Relaxed structures: LaPTe

Films of LaPTe with (010) faces were cut to different thicknesses. Each has the bulk's composition, and bare surfaces. Indices refer to the conventional cell of the ordered crystal (Pnma). The in-plane lattice was held at the bulk's, and all atoms relaxed.

LaPTe (Pnma), relaxed in PBEsol:
{"group": "Pnma", "cell": {"a": 7.733, "b": 4.024, "c": 10.122}, "sites": [["La", "4c", 0.2271, 0.25, 0.8451], ["P", "4c", 0.0778, 0.25, 0.5348], ["Te", "4c", 0.0936, 0.25, 0.1482]]}

LaPTe (Pnma), relaxed in r2SCAN+D4:
{"group": "Pnma", "cell": {"a": 7.894, "b": 4.065, "c": 10.235}, "sites": [["La", "4c", 0.2281, 0.25, 0.8453], ["P", "4c", 0.0756, 0.25, 0.5354], ["Te", "4c", 0.09, 0.25, 0.1497]]}

The (010) surface of LaPTe (Pnma), 4.0 Å film, relaxed in r2SCAN:
12
Lattice="10.2848 0 0 0 7.9241 0 0 0 15.0125" pbc="T T F"
Te 0.937 0.93 5.75
Te 4.206 4.892 5.75
P 5.871 0.589 7.079
P 9.556 4.551 7.079
La 3.555 2.264 7.274
La 1.587 6.226 7.274
La 8.698 1.698 7.739
La 6.729 5.66 7.739
P 0.729 3.373 7.933
P 4.413 7.335 7.933
Te 6.079 3.032 9.263
Te 9.348 6.994 9.263

The (010) surface of LaPTe (Pnma), 4.0 Å film, relaxed in PBEsol:
12
Lattice="10.1221 0 0 0 7.7316 0 0 0 15.0125" pbc="T T F"
Te 0.778 0.956 5.649
Te 4.283 4.822 5.649
La 3.51 2.179 7.086
La 1.552 6.045 7.086
P 5.86 0.67 7.515
P 0.799 3.196 7.498
P 9.324 4.536 7.515
P 4.262 7.062 7.498
La 8.571 1.687 7.926
La 6.613 5.552 7.926
Te 5.839 2.909 9.364
Te 9.344 6.775 9.364

The (010) surface of LaPTe (Pnma), 4.0 Å film, relaxed in r2SCAN+D4:
12
Lattice="10.2356 0 0 0 7.8938 0 0 0 15.0125" pbc="T T F"
Te 0.923 0.927 5.739
Te 4.195 4.874 5.739
P 5.847 0.584 7.075
P 9.507 4.531 7.075
La 3.534 2.26 7.272
La 1.583 6.207 7.272
La 8.652 1.687 7.741
La 6.701 5.634 7.741
P 0.729 3.363 7.938
P 4.389 7.31 7.938
Te 6.041 3.02 9.273
Te 9.313 6.967 9.273

The (010) surface of LaPTe (Pnma), 6.0 Å film, relaxed in r2SCAN:
18
Lattice="10.2848 0 0 0 7.9241 0 0 0 17.025" pbc="T T F"
Te 1.548 0.626 6.289
Te 3.595 4.588 6.289
La 8.975 1.794 6.542
La 6.452 5.756 6.542
P 5.714 0.619 6.744
P 9.713 4.581 6.744
La 3.464 2.199 8.512
Te 6.822 3.244 8.512
P 0.173 3.526 8.512
La 1.678 6.161 8.512
Te 8.606 7.206 8.512
P 4.97 7.488 8.512
P 5.714 0.619 10.281
P 9.713 4.581 10.281
La 8.975 1.794 10.483
La 6.452 5.756 10.483
Te 1.548 0.626 10.736
Te 3.595 4.588 10.736

The (010) surface of LaPTe (Pnma), 6.0 Å film, relaxed in PBEsol:
18
Lattice="10.1221 0 0 0 7.7316 0 0 0 17.025" pbc="T T F"
Te 1.512 0.66 6.341
Te 3.549 4.526 6.341
La 8.768 1.729 6.536
La 6.415 5.595 6.536
P 5.673 0.628 6.791
P 9.51 4.494 6.791
La 3.454 2.147 8.512
Te 6.725 3.139 8.512
P 0.199 3.361 8.512
La 1.607 6.013 8.512
Te 8.458 7.004 8.512
P 4.862 7.226 8.512
P 5.673 0.628 10.234
P 9.51 4.494 10.234
La 8.768 1.729 10.489
La 6.415 5.595 10.489
Te 1.512 0.66 10.684
Te 3.549 4.526 10.684

The (010) surface of LaPTe (Pnma), 6.0 Å film, relaxed in r2SCAN+D4:
18
Lattice="10.2356 0 0 0 7.8938 0 0 0 17.025" pbc="T T F"
Te 1.54 0.624 6.286
Te 3.578 4.571 6.286
La 8.919 1.784 6.538
La 6.435 5.731 6.538
P 5.692 0.621 6.748
P 9.662 4.568 6.748
La 3.44 2.194 8.512
Te 6.785 3.228 8.512
P 0.18 3.508 8.512
La 1.678 6.141 8.512
Te 8.569 7.175 8.512
P 4.938 7.455 8.512
P 5.692 0.621 10.277
P 9.662 4.568 10.277
La 8.919 1.784 10.487
La 6.435 5.731 10.487
Te 1.54 0.624 10.739
Te 3.578 4.571 10.739

The (010) surface of LaPTe (Pnma), 8.0 Å film, relaxed in r2SCAN:
24
Lattice="10.2848 0 0 0 7.9241 0 0 0 19.0375" pbc="T T F"
Te 1.396 0.71 6.027
Te 3.747 4.672 6.027
La 8.827 1.722 6.798
La 6.601 5.684 6.798
P 5.704 0.577 6.883
P 9.724 4.539 6.883
La 3.523 2.176 8.022
La 1.62 6.138 8.022
P 0.168 3.41 8.522
P 4.974 7.372 8.522
Te 6.716 3.222 8.763
Te 8.711 7.184 8.763
Te 1.574 0.74 10.275
Te 3.568 4.702 10.275
P 5.311 0.552 10.515
P 10.117 4.514 10.515
La 8.665 1.786 11.015
La 6.762 5.748 11.015
La 3.684 2.24 12.239
P 0.561 3.385 12.154
La 1.458 6.202 12.239
P 4.581 7.347 12.154
Te 6.538 3.252 13.01
Te 8.889 7.214 13.01

The (010) surface of LaPTe (Pnma), 8.0 Å film, relaxed in PBEsol:
24
Lattice="10.1221 0 0 0 7.7316 0 0 0 19.0375" pbc="T T F"
Te 1.369 0.714 6.088
Te 3.692 4.58 6.088
La 8.659 1.688 6.808
La 6.524 5.554 6.808
P 5.689 0.647 6.984
P 9.494 4.512 6.984
La 3.434 2.134 8.075
La 1.627 6 8.075
P 0.257 3.317 8.533
P 4.804 7.183 8.533
Te 6.579 3.106 8.756
Te 8.604 6.972 8.756
Te 1.518 0.759 10.282
Te 3.543 4.625 10.282
P 5.318 0.549 10.505
P 9.865 4.414 10.505
La 8.495 1.732 10.963
La 6.688 5.597 10.963
P 0.628 3.219 12.054
P 4.433 7.085 12.054
La 3.598 2.178 12.229
La 1.463 6.043 12.229
Te 6.43 3.151 12.95
Te 8.753 7.017 12.95

The (010) surface of LaPTe (Pnma), 8.0 Å film, relaxed in r2SCAN+D4:
24
Lattice="10.2356 0 0 0 7.8938 0 0 0 19.0375" pbc="T T F"
Te 1.39 0.705 6.029
Te 3.728 4.652 6.029
La 8.776 1.716 6.792
La 6.577 5.663 6.792
P 5.681 0.586 6.893
P 9.673 4.533 6.893
La 3.497 2.17 8.033
La 1.621 6.117 8.033
P 0.178 3.394 8.523
P 4.94 7.341 8.523
Te 6.68 3.209 8.76
Te 8.673 7.156 8.76
Te 1.562 0.738 10.277
Te 3.555 4.685 10.277
P 5.296 0.553 10.515
P 10.057 4.5 10.515
La 8.615 1.777 11.005
La 6.739 5.724 11.005
P 0.563 3.361 12.145
P 4.555 7.308 12.145
La 3.658 2.231 12.246
La 1.459 6.178 12.246
Te 6.508 3.241 13.008
Te 8.846 7.188 13.008

The (010) surface of LaPTe (Pnma), 10.1 Å film, relaxed in r2SCAN:
30
Lattice="10.2848 0 0 0 7.9241 0 0 0 21.05" pbc="T T F"
Te 1.552 0.623 6.061
Te 3.591 4.585 6.061
La 9.073 1.851 6.619
La 6.354 5.813 6.619
P 5.49 0.615 6.913
P 9.937 4.577 6.913
La 3.388 2.207 8.253
La 1.754 6.169 8.253
Te 6.696 3.194 8.426
Te 8.731 7.156 8.426
P 0.281 3.456 8.657
P 4.862 7.418 8.657
Te 1.574 0.631 10.525
P 5.564 0.643 10.525
La 8.721 1.766 10.525
Te 3.568 4.593 10.525
P 9.863 4.605 10.525
La 6.706 5.728 10.525
P 0.281 3.456 12.393
P 4.862 7.418 12.393
Te 6.696 3.194 12.624
Te 8.731 7.156 12.624
La 3.388 2.207 12.797
La 1.754 6.169 12.797
P 5.49 0.615 14.137
P 9.937 4.577 14.137
La 9.073 1.851 14.431
La 6.354 5.813 14.431
Te 1.552 0.623 14.989
Te 3.591 4.585 14.989

The (010) surface of LaPTe (Pnma), 10.1 Å film, relaxed in PBEsol:
30
Lattice="10.1221 0 0 0 7.7316 0 0 0 21.05" pbc="T T F"
Te 1.475 0.624 6.145
Te 3.586 4.489 6.145
La 8.818 1.784 6.657
La 6.365 5.65 6.657
P 5.524 0.65 6.949
P 9.66 4.516 6.949
La 3.339 2.134 8.285
La 1.722 6 8.285
Te 6.552 3.072 8.507
Te 8.631 6.937 8.507
P 0.268 3.36 8.653
P 4.794 7.226 8.653
Te 1.552 0.618 10.525
P 5.481 0.685 10.525
La 8.6 1.728 10.525
Te 3.509 4.484 10.525
P 9.702 4.55 10.525
La 6.583 5.593 10.525
P 0.268 3.36 12.397
P 4.794 7.226 12.397
Te 6.552 3.072 12.543
Te 8.631 6.937 12.543
La 3.339 2.134 12.765
La 1.722 6 12.765
P 5.524 0.65 14.101
P 9.66 4.516 14.101
La 8.818 1.784 14.393
La 6.365 5.65 14.393
Te 1.475 0.624 14.905
Te 3.586 4.489 14.905

The (010) surface of LaPTe (Pnma), 10.1 Å film, relaxed in r2SCAN+D4:
30
Lattice="10.2356 0 0 0 7.8938 0 0 0 21.05" pbc="T T F"
Te 1.529 0.621 6.071
Te 3.589 4.568 6.071
La 8.996 1.839 6.62
La 6.357 5.786 6.62
P 5.491 0.62 6.917
P 9.862 4.567 6.917
La 3.371 2.195 8.257
La 1.747 6.142 8.257
Te 6.654 3.179 8.446
Te 8.7 7.126 8.446
P 0.274 3.443 8.654
P 4.844 7.39 8.654
Te 1.57 0.626 10.525
P 5.538 0.649 10.525
La 8.681 1.76 10.525
Te 3.548 4.572 10.525
P 9.815 4.596 10.525
La 6.672 5.707 10.525
P 0.274 3.443 12.396
P 4.844 7.39 12.396
Te 6.654 3.179 12.604
Te 8.7 7.126 12.604
La 3.371 2.195 12.793
La 1.747 6.142 12.793
P 5.491 0.62 14.133
P 9.862 4.567 14.133
La 8.996 1.839 14.43
La 6.357 5.786 14.43
Te 1.529 0.621 14.979
Te 3.589 4.568 14.979
